Magnetic moments of Gd2Ga3Ge4 (Cmce)

The starting structure is that of Sm2Al3Ge4 (Cmce), with Sm replaced by Gd, and Al replaced by Ga.

Method
VASP relaxed the atoms and the lattice in PBE+U, with PBE PAW potentials (Ga_d, Ge_d, Gd), a 520 eV cutoff, Gaussian smearing of 0.1 eV, U = 6 eV on Gd f and 5×5×3 k-points along the computed cell's own vectors. The spins are collinear and spin–orbit coupling is left out, so no moment has an orbital part. An atom's moment is the part within a sphere round it, so the atoms' moments needn't add up to the cell's. In a test, a search of spin orders like the one below ended with antiparallel spins for three in four known antiferromagnets, and with parallel ones for seven in eight ferromagnets.

Computing times, on virtual CPUs of a shared server
Method | k-points | Work | Runs | Total CPU time
PBE+U (VASP) | 5×5×3 | 1 cell of 18 atoms, relaxed | 11 | 30 h
A total includes any relaxation, mostly from another method's geometry, and further runs for band edges, spin states, other properties or references, whose cells and meshes can differ.

The PBE+U formation energy is against the pure elements, each relaxed by the same method, and has no fitted corrections. In a test on known compounds, such values lay typically 0.05 eV per atom from measured enthalpies, and over 0.18 in one case of ten. It doesn't show whether the crystal is stable against other compounds.

Structure
The crystal is orthorhombic (Cmce). Its 18-atom cell in POSCAR format:
Gd2Ga3Ge4
1.0
3.0861 -7.4064 0
3.0861 7.4064 0
0 0 8.0829
Ga Ge Gd
6 8 4
Direct
0 0 0
0.5 0.5 0.5
0.0356 0.4644 0.25
0.4644 0.0356 0.75
0.9644 0.5356 0.75
0.5356 0.9644 0.25
0.207 0.293 0.25
0.293 0.207 0.75
0.793 0.707 0.75
0.707 0.793 0.25
0.187 0.813 0.0558
0.813 0.187 0.9442
0.313 0.687 0.5558
0.687 0.313 0.4442
0.1169 0.8831 0.4187
0.8831 0.1169 0.5813
0.3831 0.6169 0.9187
0.6169 0.3831 0.0813

Spin moments in μB, in the same order of atoms:
PBE+U: 0.00 0.00 0.00 0.00 0.00 0.00 0.00 0.00 0.00 0.00 0.00 0.00 0.00 0.00 6.93 6.93 −6.93 −6.93

Results
Property | Method and value
Net spin moment of the 18-atom cell | PBE+U gives 0.00 μB
Formation energy | PBE+U gives −0.370 eV/atom
Volume | PBE+U gives 20.53 Å³ per atom

In PBE+U the state given has antiparallel spins that cancel, and no gap or one of under 0.1 eV. Its spins started with sizes of 7 μB on Gd. The crystal was first relaxed from a start with parallel spins, and two other patterns of signs were then tried at that geometry. The lower lay 5 meV per atom of Gd below the first state, so it was relaxed in its turn and is the one given. The first had parallel spins, with a net moment of 28.50 μB for this cell. So small a difference leaves the true order open. The relaxation kept the symmetry of the atoms and their starting spins. Any distortions of under 0.02 Å were then averaged out.